Crystal record: W4Ta3 (C2/m)

This crystal was built from W4Mo3 (C2/m; itself made from W by substitution) by replacing Mo by Ta.

How was it computed?
PBEsol: plane-wave DFT (VASP), gave the structure
MACE-MPA-0: machine-learned potential, relaxed for itself

Computing times, on virtual CPUs of a shared server
Method | k-points | One run
PBEsol (VASP) | 9×9×7 | 2.7 min on 6 CPUs
r2SCAN (VASP) | 9×9×7 | 4.3 min on 6 CPUs
MACE-MPA-0 | n/a | under 1 s on 1 CPU
One run is the wall time to compute the 7-atom cell from scratch, at fixed geometry with those k-points, plus any analysis of its bands, orbitals and charges, which differs between methods.

The density of states is a broadened average over interpolated bands, and can be 20% or more from the value at the Fermi level itself.

Where are the atoms?
The crystal is monoclinic (C2/m). Its primitive cell in extended XYZ format, in Å:
7
Lattice="-0.4884 -2.2659 -4.7671 -0.4884 2.2659 -4.7671 5.3098 0 0.0055" pbc="T T T"
Ta 2.89 0 -8.836
Ta 1.443 0 -0.692
Ta -0.488 0 -4.767
W 4.32 0 -2.045
W 1.927 0 -3.411
W 2.406 0 -6.117
W 0.014 0 -7.484

What is known of its stability?
At 0 K, MACE-MPA-0 finds no imaginary vibration in a supercell of 56 atoms.

What does the calculation predict?
Property | Method and value
Formation energy (eV/atom) | PBEsol gives −0.081, MACE-MPA-0 gives −0.083
Volume per atom (Å³) | PBEsol gives 16.39, MACE-MPA-0 gives 16.90
Bulk modulus (GPa) | MACE-MPA-0 gives 307
Density of states at E_F (states/eV per atom) | PBEsol gives 0.54

It has no band gap in PBEsol, and the states at the Fermi level are mainly W d and Ta d.